AgPSe2 (C2/m)

AgPSe2 was derived from LiAsSe2 (Cc) by replacing As by P, then relaxing it anew from a structure of space group P-1, then replacing Li by Ag.

Method
Structure relaxed by r2SCAN in the program VASP. Also run on that structure: PBEsol (GPAW). Relaxed separately: PBE (VASP) and the machine-learned potential MACE-MPA-0.

Computing times, on virtual CPUs of a shared server
Method | k-points | One run
r2SCAN (VASP) | 7×7×7 | not given
r2SCAN (GPAW) | 7×7×7 | 3.5 min on 8 CPUs
PBE (VASP) | 7×7×7 | not given
PBEsol (GPAW) | 7×7×7 | 6.4 min on 2 CPUs
rSCAN (GPAW) | 7×7×7 | 5 min on 6 CPUs
MACE-MPA-0 | n/a | under 1 s on 1 CPU
One run is the wall time to compute the 8-atom cell from scratch, at fixed geometry with those k-points, plus any analysis of its bands, orbitals and charges, which differs between methods.

The formation energy's elemental references include orthorhombic P.

Structure
The crystal is monoclinic (C2/m). Its primitive cell in POSCAR format:
AgPSe2
1.0
5.8669 0.1161 0.2129
0.1194 5.8706 0.0215
0.2722 0.4546 5.4917
Ag P Se
2 2 4
Direct
0.2925 0.7075 0
0.7075 0.2925 0
0.8022 0.8022 0.569
0.1978 0.1978 0.431
0.2078 0.7922 0.5
0.7922 0.2078 0.5
0.7555 0.7555 0.9714
0.2445 0.2445 0.0286

Properties
Band gap (eV): r2SCAN gives 0.22, PBE gives 0.19, PBEsol gives 0.07
Formation energy (eV/atom): r2SCAN gives −0.052, PBE gives −0.027, MACE-MPA-0 gives −0.035
Volume per atom (Å³): r2SCAN gives 23.59, PBE gives 24.39, MACE-MPA-0 gives 24.14
Bulk modulus (GPa): MACE-MPA-0 gives 25

Stability
At 0 K, MACE-MPA-0 finds it unstable, with imaginary vibration in a supercell of 64 atoms (down to 39i cm⁻¹).